Relaxed structures from a DFT study of Ga on Si's site in Si2ON2 (Cmc21)

They can include metastable forms and reference structures, such as a clean host or a free molecule. Learned potentials proposed many of the starting structures, and made any amorphous part.

A periodic cell (GaN32O16Si31, net moment 1 μB), relaxed in DD-RSH-CAM:
80
Lattice="8.8846 -5.5009 0 -8.8846 -5.5009 0 0 -5.5009 -9.712" pbc="T T T"
Si -2.913 -12.922 -9.709
Si 2.925 -12.92 -9.701
Si -1.576 -10.19 -9.694
Si 1.581 -10.207 -9.705
Si 7.223 -10.139 -9.694
Si 2.836 -7.461 -9.692
Si -2.834 -7.418 -9.704
O -4.482 -12.607 -9.561
O 4.49 -12.569 -9.579
Ga -7.361 -10.142 -9.629
O -0.172 -15.184 -9.489
O 0.004 -9.934 -9.495
N 1.985 -11.693 -8.953
N 2.503 -8.978 -8.951
N -2.622 -14.428 -8.94
N 2.642 -14.371 -8.906
N -2 -11.681 -8.936
N 6.925 -11.666 -8.935
N -2.461 -8.921 -8.936
N 1.919 -6.304 -8.91
Si 1.579 -11.855 -7.295
Si -1.57 -11.831 -7.281
Si -5.951 -9.069 -7.268
Si -2.833 -9.065 -7.262
Si 2.851 -9.092 -7.277
Si 5.974 -9.064 -7.265
Si -1.568 -6.297 -7.274
Si 1.573 -6.34 -7.273
O 0.003 -12.123 -7.092
O -4.389 -9.343 -6.976
O 4.413 -9.336 -6.991
O -0.005 -6.545 -7.006
N -2.473 -13.072 -6.51
N 2.483 -13.086 -6.512
N 1.959 -10.351 -6.529
N -6.867 -10.338 -6.527
N -1.932 -10.325 -6.516
N 6.881 -10.315 -6.512
N -2.442 -7.567 -6.509
N 2.437 -7.607 -6.507
Si 1.575 -10.203 -4.874
Si -6.001 -7.456 -4.87
Si -2.855 -7.427 -4.853
Si 2.865 -7.434 -4.872
Si -1.572 -4.68 -4.86
Si 1.584 -4.692 -4.876
Si -1.567 -10.181 -4.849
Si 6.019 -7.432 -4.85
O 0.008 -4.427 -4.671
O 0.011 -9.929 -4.614
O -4.434 -7.177 -4.636
O 4.439 -7.188 -4.638
N -1.992 -11.669 -4.085
N 1.97 -11.711 -4.129
N -6.431 -8.934 -4.091
N -2.446 -8.918 -4.086
N 2.472 -8.938 -4.111
N 6.444 -8.919 -4.08
N -1.982 -6.165 -4.08
N 1.984 -6.183 -4.093
Si 2.941 -9.009 -2.485
Si -7.332 -6.403 -2.497
Si -2.88 -9.061 -2.431
Si -1.573 -6.33 -2.42
Si 1.575 -6.326 -2.433
Si 7.276 -6.296 -2.421
Si -2.82 -3.574 -2.419
Si 2.855 -3.585 -2.435
O -0.012 -11.993 -2.229
O 4.474 -9.35 -2.217
O -4.457 -9.313 -2.242
O 0.004 -6.602 -2.231
N 2.044 -10.358 -1.778
N -2.05 -10.335 -1.651
N -6.451 -7.589 -1.664
N -2.47 -7.577 -1.655
N 2.47 -7.59 -1.665
N 6.467 -7.593 -1.652
N 1.974 -4.838 -1.662
N -1.964 -4.837 -1.648

A periodic cell (GaN32O16Si31, charge -1), relaxed in DD-RSH-CAM:
80
Lattice="8.8846 -5.5009 0 -8.8846 -5.5009 0 0 -5.5009 -9.712" pbc="T T T"
Si -2.917 -12.924 -9.709
Si 2.914 -12.928 -9.709
Si -1.578 -10.187 -9.701
Si 1.586 -10.205 -9.707
Si 7.245 -10.144 -9.684
Si -2.845 -7.418 -9.707
Si 2.828 -7.45 -9.708
O 4.483 -12.566 -9.561
O -4.482 -12.61 -9.548
O 0.002 -9.936 -9.501
O -0.164 -15.207 -9.399
N 2.503 -8.974 -8.952
N -2.621 -14.432 -8.945
N 2.624 -14.367 -8.903
N -1.999 -11.68 -8.939
N 1.987 -11.689 -8.949
N 6.916 -11.672 -8.931
N -2.463 -8.922 -8.935
N 1.916 -6.299 -8.912
Si -1.569 -11.828 -7.284
Si 1.586 -11.846 -7.291
Si -5.969 -9.067 -7.275
Si -2.842 -9.064 -7.264
Si 2.845 -9.081 -7.276
Si 5.975 -9.061 -7.269
Si -1.567 -6.297 -7.273
Si 1.573 -6.331 -7.282
O 0.004 -12.11 -7.096
O -4.398 -9.337 -6.98
O 4.413 -9.328 -6.995
O -0.007 -6.546 -6.995
N -2.463 -13.073 -6.512
N 2.476 -13.085 -6.507
N -6.868 -10.338 -6.521
N -1.944 -10.326 -6.516
N 1.961 -10.345 -6.526
N 6.876 -10.315 -6.51
N -2.442 -7.569 -6.507
N 2.44 -7.596 -6.508
Si 1.592 -10.198 -4.856
Si -6.015 -7.452 -4.858
Si -2.858 -7.432 -4.85
Si 2.874 -7.443 -4.867
Si -1.573 -4.679 -4.858
Si 1.589 -4.699 -4.869
Si -1.557 -10.182 -4.849
Si 6.027 -7.424 -4.85
O 4.451 -7.161 -4.659
O 0.008 -4.435 -4.672
O 0.016 -9.922 -4.639
O -4.435 -7.188 -4.641
N -1.982 -11.666 -4.082
N 1.969 -11.71 -4.126
N -6.424 -8.942 -4.092
N -2.44 -8.921 -4.083
N 2.497 -8.935 -4.121
N 6.45 -8.913 -4.083
N -1.989 -6.165 -4.08
N 1.988 -6.189 -4.091
Si 2.877 -9.083 -2.452
Si -7.303 -6.322 -2.456
Si -2.871 -9.073 -2.426
Si -1.577 -6.326 -2.419
Si 1.587 -6.339 -2.428
Si 7.314 -6.311 -2.417
Si -2.846 -3.563 -2.422
Si 2.853 -3.578 -2.428
O -0.001 -12.091 -2.246
O -4.45 -9.329 -2.243
O 4.466 -9.312 -2.24
O 0.001 -6.589 -2.236
N 1.985 -10.336 -1.806
N -6.451 -7.601 -1.668
N -2.469 -7.58 -1.653
N 2.477 -7.588 -1.666
N 6.459 -7.586 -1.651
N -1.976 -4.832 -1.652
N 1.98 -4.845 -1.661
N -2.018 -10.337 -1.648
Ga -7.343 -4.644 -0.008

A periodic cell (GaN32O16Si31, charge -2, net moment 1 μB), relaxed in DD-RSH-CAM:
80
Lattice="8.8846 -5.5009 0 -8.8846 -5.5009 0 0 -5.5009 -9.712" pbc="T T T"
O -4.473 -12.623 -9.557
O 4.473 -12.61 -9.568
Si 7.494 -10.128 -9.63
O 0.007 -9.94 -9.531
N -2.564 -14.439 -8.988
N -1.998 -11.678 -8.96
N 1.994 -11.686 -8.973
N 6.936 -11.679 -8.951
N 2.5 -8.964 -8.977
N -2.454 -8.919 -8.958
N 2.548 -14.389 -8.948
N 1.901 -6.284 -8.936
O -0.188 -15.29 -8.568
Si -1.569 -11.823 -7.304
Si 1.595 -11.84 -7.313
Si -6 -9.078 -7.328
Si -2.851 -9.055 -7.291
Si 2.864 -9.07 -7.306
Si 6.012 -9.067 -7.316
Si -1.543 -6.289 -7.299
Si 1.558 -6.329 -7.309
O 0.01 -12.063 -7.111
O -4.416 -9.321 -7.054
O 4.436 -9.298 -7.059
O -0.002 -6.605 -6.953
N -2.438 -13.081 -6.528
N 2.465 -13.093 -6.532
N -6.852 -10.351 -6.529
N -1.969 -10.327 -6.531
N 1.997 -10.344 -6.547
N 6.838 -10.338 -6.504
N -2.438 -7.57 -6.526
N 2.446 -7.595 -6.529
Si -1.561 -10.18 -4.867
Si 1.604 -10.199 -4.88
Si -6.016 -7.457 -4.884
Si -2.852 -7.437 -4.871
Si 2.876 -7.446 -4.888
Si 6.037 -7.425 -4.87
Si -1.582 -4.683 -4.875
Si 1.589 -4.702 -4.892
O 0.021 -9.928 -4.687
O -4.435 -7.201 -4.672
O 4.457 -7.165 -4.689
O 0.004 -4.444 -4.694
N -1.985 -11.661 -4.097
N 1.982 -11.707 -4.146
N -6.427 -8.943 -4.109
N -2.431 -8.919 -4.092
N 2.498 -8.936 -4.133
N 6.454 -8.91 -4.094
N -1.995 -6.166 -4.091
N 1.992 -6.19 -4.108
Si 2.866 -9.094 -2.452
Si -7.301 -6.312 -2.469
Si -2.85 -9.088 -2.42
Si -1.581 -6.321 -2.434
Si 1.591 -6.335 -2.447
Si 7.321 -6.291 -2.421
Si -2.847 -3.551 -2.434
Si 2.862 -3.569 -2.446
O 0.004 -12.126 -2.311
O -4.442 -9.324 -2.268
O 4.464 -9.301 -2.258
O 0.002 -6.573 -2.255
N 1.977 -10.338 -1.802
N -6.441 -7.593 -1.687
N -2.468 -7.573 -1.673
N 2.473 -7.584 -1.688
N 6.457 -7.575 -1.666
N -1.978 -4.825 -1.669
N 1.986 -4.84 -1.683
N -1.988 -10.329 -1.647
Ga 1.278 -10.121 -0.001
Si 2.899 -7.455 -0.014
Si -2.906 -7.445 -0.012
Si -1.579 -4.684 -0.006
Si 1.594 -4.699 -0.016
Si -2.838 -1.899 -0.007
Si 2.825 -1.922 -0.01

A periodic cell (GaN32O16Si31, charge -3), relaxed in DD-RSH-CAM:
80
Lattice="8.8846 -5.5009 0 -8.8846 -5.5009 0 0 -5.5009 -9.712" pbc="T T T"
Si -2.876 -12.963 -9.695
Si -1.604 -10.168 -9.706
O 4.429 -12.661 -9.572
O -4.463 -12.691 -9.532
Si 7.646 -10.154 -9.54
O -0.012 -9.933 -9.543
N 1.977 -11.666 -8.979
N 6.92 -11.695 -8.994
N -2.477 -8.913 -8.963
N 2.46 -8.939 -8.983
N 1.875 -6.248 -8.955
N -2.404 -14.407 -8.932
N 2.421 -14.379 -8.943
N -2.014 -11.659 -8.945
O -0.414 -4.795 -8.012
Si -1.354 -6.092 -7.367
Si -1.592 -11.792 -7.288
Si 1.586 -11.818 -7.316
Si -6.031 -9.073 -7.34
Si 6.041 -9.063 -7.285
Si -2.848 -8.978 -7.282
Si 2.87 -9.039 -7.322
Si 1.522 -6.318 -7.313
O 4.445 -9.261 -7.154
O -0.003 -12.03 -7.115
O -4.435 -9.273 -7.099
O 0.045 -6.803 -6.818
N 2.008 -10.323 -6.555
N -2.409 -7.51 -6.551
N -2.44 -13.057 -6.502
N 2.444 -13.081 -6.539
N -6.858 -10.344 -6.519
N -1.993 -10.297 -6.526
N 2.507 -7.558 -6.55
N 6.689 -10.356 -6.394
Si 1.606 -10.181 -4.89
Si -1.567 -10.148 -4.866
Si -6.01 -7.447 -4.898
Si -2.833 -7.405 -4.915
Si 2.884 -7.421 -4.903
Si 1.568 -4.689 -4.892
Si 6.045 -7.401 -4.847
Si -1.621 -4.678 -4.841
O 0.024 -9.919 -4.698
O -4.432 -7.197 -4.691
O 4.461 -7.143 -4.661
O -0.018 -4.439 -4.698
N 1.982 -11.698 -4.163
N -1.977 -11.636 -4.09
N -6.436 -8.929 -4.111
N -2.426 -8.887 -4.092
N 2.502 -8.915 -4.149
N 6.456 -8.88 -4.061
N -2.012 -6.155 -4.051
N 1.987 -6.175 -4.108
Si 2.859 -9.081 -2.467
Si -7.299 -6.303 -2.485
Si -2.824 -9.082 -2.413
Si -1.597 -6.311 -2.412
Si 1.581 -6.318 -2.45
Si 7.315 -6.26 -2.405
Si 2.875 -3.553 -2.449
Si -2.855 -3.529 -2.418
O 0.006 -12.117 -2.3
O -4.432 -9.312 -2.275
O 4.453 -9.284 -2.256
O -0.006 -6.543 -2.238
N 1.988 -10.333 -1.832
N -6.427 -7.573 -1.694
N 2.447 -7.578 -1.693
N 6.436 -7.553 -1.669
N -1.999 -4.813 -1.654
N 1.986 -4.822 -1.688
N -1.965 -10.307 -1.644
N -2.463 -7.566 -1.647
Ga 1.153 -10.094 -0.084
Si 2.852 -7.461 -0.013
Si 1.575 -4.679 -0.024
Si -2.863 -1.892 -0.006
Si 2.815 -1.899 -0.006

A periodic cell (GaN32O16Si31, net moment 1 μB), relaxed in DD-RSH-CAM:
80
Lattice="8.8846 -5.5009 0 -8.8846 -5.5009 0 0 -5.5009 -9.712" pbc="T T T"
Si -2.897 -12.915 -9.706
Si -1.581 -10.184 -9.702
Si 7.21 -10.154 -9.686
O 4.474 -12.574 -9.56
O -4.479 -12.576 -9.519
O 0 -9.925 -9.497
O -0.189 -15.263 -9.354
N -2.63 -14.426 -8.947
N 2.618 -14.374 -8.901
N -6.903 -11.763 -8.907
N -1.993 -11.676 -8.936
N 1.983 -11.688 -8.947
N 6.883 -11.674 -8.938
N 2.476 -8.959 -8.95
N -2.469 -8.924 -8.936
Si -1.568 -11.824 -7.279
Si 1.578 -11.843 -7.286
Si -5.961 -9.051 -7.268
Si -2.838 -9.066 -7.262
Si 2.85 -9.087 -7.269
Si 5.981 -9.06 -7.266
Si -1.587 -6.302 -7.29
Si 1.573 -6.331 -7.195
O 0.003 -12.113 -7.091
O 0.002 -6.575 -7.115
O -4.399 -9.333 -6.982
O 4.415 -9.332 -7.008
N -2.464 -13.072 -6.513
N 2.476 -13.08 -6.507
N -6.861 -10.336 -6.518
N -1.943 -10.325 -6.511
N 1.956 -10.337 -6.528
N 6.89 -10.319 -6.518
N -2.431 -7.572 -6.505
N 2.462 -7.589 -6.499
Si 1.586 -10.194 -4.857
Si -6.009 -7.442 -4.859
Si -1.573 -4.68 -4.86
Si 1.592 -4.691 -4.854
Si -1.557 -10.177 -4.844
Si -2.856 -7.43 -4.849
Si 2.896 -7.443 -4.845
Si 6.041 -7.424 -4.847
O 0.012 -4.443 -4.686
O 0.016 -9.908 -4.632
O -4.434 -7.178 -4.644
O 4.465 -7.155 -4.646
N -1.967 -11.667 -4.081
N 1.964 -11.708 -4.125
N -6.418 -8.937 -4.095
N -2.448 -8.92 -4.08
N 2.504 -8.939 -4.124
N 6.455 -8.915 -4.085
N -1.983 -6.166 -4.082
N 1.99 -6.189 -4.093
Si 2.892 -9.085 -2.46
Si -7.312 -6.321 -2.464
Si -2.874 -9.068 -2.425
Si 1.579 -6.35 -2.428
Si -1.577 -6.322 -2.421
Si 7.311 -6.312 -2.415
Si -2.84 -3.566 -2.426
Si 2.852 -3.595 -2.439
O 0 -12.086 -2.215
O -4.455 -9.318 -2.223
O 4.471 -9.321 -2.238
O -0.001 -6.599 -2.232
N 1.99 -10.34 -1.809
N -2.018 -10.333 -1.651
N -6.458 -7.608 -1.669
N -2.477 -7.572 -1.652
N 2.467 -7.601 -1.662
N 6.453 -7.587 -1.654
N 1.977 -4.852 -1.665
N -1.97 -4.83 -1.652
Ga 1.495 -10.04 -0.065
Si 2.913 -7.422 0
Si 1.569 -4.715 -0.004
Si 2.893 -2.017 -0.044
Si -2.857 -1.927 -0.002

A periodic cell (GaN32O16Si31, charge +1, net moment 2 μB), relaxed in DD-RSH-CAM:
80
Lattice="8.8846 -5.5009 0 -8.8846 -5.5009 0 0 -5.5009 -9.712" pbc="T T T"
Ga 1.487 -15.546 -9.682
Si -2.896 -12.912 -9.704
Si 2.926 -12.917 -9.707
Si -1.58 -10.189 -9.694
Si 7.186 -10.148 -9.696
O 4.483 -12.574 -9.583
O -4.484 -12.57 -9.529
O 0 -9.929 -9.49
O -0.201 -15.221 -9.448
N 1.985 -11.696 -8.951
N -2.638 -14.424 -8.942
N 2.649 -14.38 -8.902
N -6.904 -11.769 -8.907
N -1.996 -11.677 -8.93
N 6.899 -11.671 -8.942
N 2.472 -8.965 -8.948
N -2.466 -8.923 -8.935
Si 1.572 -11.853 -7.292
Si -1.569 -11.831 -7.274
Si -5.939 -9.055 -7.259
Si -2.825 -9.068 -7.26
Si 2.854 -9.101 -7.268
Si 5.978 -9.063 -7.262
Si -1.591 -6.3 -7.289
Si 1.572 -6.336 -7.189
O 0.002 -12.129 -7.091
O 0.002 -6.567 -7.12
O -4.386 -9.344 -6.973
O 4.413 -9.34 -7.002
N -2.474 -13.074 -6.51
N 2.484 -13.081 -6.513
N -6.858 -10.335 -6.525
N -1.929 -10.326 -6.511
N 1.949 -10.345 -6.531
N 6.891 -10.319 -6.518
N -2.43 -7.571 -6.506
N 2.459 -7.6 -6.504
Si 1.568 -10.199 -4.873
Si -5.994 -7.446 -4.872
Si -2.852 -7.426 -4.851
Si 2.886 -7.435 -4.855
Si -1.572 -4.683 -4.861
Si 1.586 -4.685 -4.862
Si -1.566 -10.179 -4.844
Si 6.034 -7.433 -4.847
O 0.012 -4.435 -4.686
O 0.011 -9.917 -4.605
O -4.431 -7.17 -4.638
O 4.452 -7.183 -4.628
N -1.978 -11.672 -4.083
N 1.966 -11.71 -4.13
N -6.426 -8.928 -4.094
N -2.454 -8.92 -4.084
N 2.479 -8.94 -4.115
N 6.449 -8.922 -4.081
N -1.977 -6.167 -4.081
N 1.987 -6.184 -4.096
Si 2.954 -9.01 -2.493
Si -7.342 -6.402 -2.507
Si -2.885 -9.058 -2.431
Si -1.576 -6.33 -2.421
Si 1.566 -6.337 -2.436
Si 7.272 -6.296 -2.418
Si -2.814 -3.579 -2.422
Si 2.851 -3.602 -2.445
O -0.011 -11.983 -2.2
O 4.479 -9.356 -2.214
O -4.466 -9.3 -2.222
O 0 -6.614 -2.228
N 2.047 -10.36 -1.781
N -2.059 -10.334 -1.651
N -6.467 -7.596 -1.665
N -2.483 -7.572 -1.651
N 2.459 -7.603 -1.664
N 6.467 -7.597 -1.655
N 1.969 -4.846 -1.665
N -1.96 -4.839 -1.647
Si 1.563 -4.721 0
Si 2.896 -2.028 -0.029
Si -2.844 -1.928 0
